Magnetic moments of AgPbFeF6 (P-31c)

The starting structure is that of LiCaGaF6 (P-31c), with Ga replaced by Fe, Li replaced by Ag, and Ca replaced by Pb.

Method
VASP relaxed the atoms and the lattice in PBE+U, with PBE PAW potentials (F, Fe_pv, Ag, Pb_d), a 520 eV cutoff, Gaussian smearing of 0.05 eV, U = 5.3 eV on Fe d and 5×5×2 k-points along the computed cell's own vectors. r2SCAN was run once at that geometry, with no U, from the same starting spins. The spins are collinear and spin–orbit coupling is left out, so no moment has an orbital part. An atom's moment is the part within a sphere round it, so the atoms' moments needn't add up to the cell's. In a test, such moments on V to Ni lay typically 0.2 to 0.4 μB from measured ordered moments. In a test, a search of spin orders like the one below ended with antiparallel spins for three in four known antiferromagnets, and with parallel ones for seven in eight ferromagnets.

Computing times, on virtual CPUs of a shared Intel Xeon server
Method | k-points | Work | Runs | Total CPU time
PBE+U (VASP) | 5×5×2 | 1 cell of 18 atoms, relaxed | 4 | 58 min
r2SCAN (VASP) | 5×5×2 | 1 cell of 18 atoms, fixed geometry | 1 | 57 min
A total includes any relaxation, mostly from another method's geometry, and further runs for band edges, spin states, other properties or references, whose cells and meshes can differ.

The PBE+U formation energy is against the pure elements, each relaxed by the same method but with no U on Fe. It includes the fitted corrections of Wang et al. (2021) that the Materials Project uses: −0.462 eV for each F and −2.256 eV for each Fe. In a test on known compounds, such values lay typically 0.05 eV per atom from measured enthalpies, and over 0.18 in one case of ten. It doesn't show whether the crystal is stable against other compounds.

Structure
The crystal is trigonal (P-31c). Its 18-atom cell in POSCAR format:
AgPbFeF6
1.0
5.8612 0 0
-2.9306 5.076 0
0 0 10.0464
F Fe Ag Pb
12 2 2 2
Direct
0.9352 0.3189 0.1381
0.0648 0.3837 0.6381
0.6163 0.6811 0.6381
0.3189 0.9352 0.6381
0.6811 0.0648 0.3619
0.6811 0.6163 0.1381
0.3837 0.0648 0.1381
0.3837 0.3189 0.3619
0.3189 0.3837 0.8619
0.9352 0.6163 0.3619
0.0648 0.6811 0.8619
0.6163 0.9352 0.8619
0.6667 0.3333 0.25
0.3333 0.6667 0.75
0.3333 0.6667 0.25
0.6667 0.3333 0.75
0 0 0
0 0 0.5

Spin moments in μB, in the same order of atoms:
PBE+U: 0.07 −0.07 −0.07 −0.07 0.07 0.07 0.07 0.07 −0.07 0.07 −0.07 −0.07 4.42 −4.42 0.01 −0.01 0.00 0.00
r2SCAN: 0.09 −0.09 −0.09 −0.09 0.09 0.09 0.09 0.09 −0.09 0.09 −0.09 −0.09 4.28 −4.28 0.01 −0.01 0.00 0.00

Results
Net spin moment of the 18-atom cell: PBE+U gives 0.00 μB, r2SCAN gives 0.00 μB
Formation energy: PBE+U gives −2.359 eV/atom
Volume: PBE+U gives 16.61 Å³ per atom

In PBE+U the state given has antiparallel spins that cancel, and a gap at the computed k-points. Its spins started with sizes of 5 μB on Fe. The crystal was first relaxed from a start with parallel spins, and one other pattern of signs was then tried at that geometry. That lay 2 meV per atom of Fe below the first state, so it was relaxed in its turn and is the one given. The first had parallel spins, with a net moment of 10.00 μB for this cell. So small a difference leaves the true order open. The relaxation kept the symmetry of the atoms and their starting spins. Any distortions of under 0.02 Å were then averaged out.